Relaxed structures: Zr2Fe3Ge

Biaxial strain was applied to Zr2Fe3Ge in the (0001) plane. Positive strain is tensile. Indices refer to the conventional cell of the ordered crystal (P63/mmc). The atoms and the rest of the lattice relaxed, so that the only stress is the imposed one.

Zr2Fe3Ge (P63/mmc), spin-polarized, relaxed in LDA (VASP):
{"group": "P6_3/mmc", "cell": {"a": 4.913, "c": 7.905}, "sites": [["Fe", "6h", 0.1737, 0.3474, 0.75], ["Ge", "2a", 0, 0, 0], ["Zr", "4f", "1/3", "2/3", 0.0665]]}

Zr2Fe3Ge (P63/mmc), -1.2% biaxial strain in the (0001) plane, spin-polarized, relaxed in LDA (VASP):
{"group": "P6_3/mmc", "cell": {"a": 4.854, "c": 7.987}, "sites": [["Fe", "6h", 0.1729, 0.3458, 0.75], ["Ge", "2a", 0, 0, 0], ["Zr", "4f", "1/3", "2/3", 0.0674]]}

Zr2Fe3Ge (P63/mmc), -1.2% biaxial strain in the (0001) plane, spin-polarized, relaxed in r2SCAN (VASP) (doubtful):
{"group": "P6_3/mmc", "cell": {"a": 4.957, "c": 8.355}, "sites": [["Fe", "6h", 0.1713, 0.3427, 0.75], ["Ge", "2a", 0, 0, 0], ["Zr", "4f", "1/3", "2/3", 0.0659]]}

Zr2Fe3Ge (P63/mmc), -2.4% biaxial strain in the (0001) plane, spin-polarized, relaxed in LDA (VASP):
{"group": "P6_3/mmc", "cell": {"a": 4.795, "c": 8.072}, "sites": [["Fe", "6h", 0.1721, 0.3442, 0.75], ["Ge", "2a", 0, 0, 0], ["Zr", "4f", "1/3", "2/3", 0.0683]]}

Zr2Fe3Ge (P63/mmc), -2.4% biaxial strain in the (0001) plane, spin-polarized, relaxed in r2SCAN (VASP):
{"group": "P6_3/mmc", "cell": {"a": 4.897, "c": 8.407}, "sites": [["Fe", "6h", 0.171, 0.342, 0.75], ["Ge", "2a", 0, 0, 0], ["Zr", "4f", "1/3", "2/3", 0.0673]]}

Zr2Fe3Ge (P63/mmc), -3.6% biaxial strain in the (0001) plane, spin-polarized, relaxed in LDA (VASP):
{"group": "P6_3/mmc", "cell": {"a": 4.736, "c": 8.163}, "sites": [["Fe", "6h", 0.1714, 0.3427, 0.75], ["Ge", "2a", 0, 0, 0], ["Zr", "4f", "1/3", "2/3", 0.0694]]}

Zr2Fe3Ge (P63/mmc), -3.6% biaxial strain in the (0001) plane, spin-polarized, relaxed in r2SCAN (VASP):
{"group": "P6_3/mmc", "cell": {"a": 4.836, "c": 8.466}, "sites": [["Fe", "6h", 0.1707, 0.3414, 0.75], ["Ge", "2a", 0, 0, 0], ["Zr", "4f", "1/3", "2/3", 0.0689]]}

Zr2Fe3Ge (P63/mmc), -3.6% biaxial strain in the (0001) plane, other dimensions held, spin-polarized, relaxed in LDA (VASP):
{"group": "P6_3/mmc", "cell": {"a": 4.736, "c": 7.905}, "sites": [["Fe", "6h", 0.1723, 0.3446, 0.75], ["Ge", "2a", 0, 0, 0], ["Zr", "4f", "1/3", "2/3", 0.0683]]}

Zr2Fe3Ge (P63/mmc), -3.6% biaxial strain in the (0001) plane, other dimensions held, spin-polarized, relaxed in r2SCAN (VASP) (doubtful):
{"group": "P6_3/mmc", "cell": {"a": 4.836, "c": 8.306}, "sites": [["Fe", "6h", 0.1711, 0.3421, 0.75], ["Ge", "2a", 0, 0, 0], ["Zr", "4f", "1/3", "2/3", 0.0676]]}
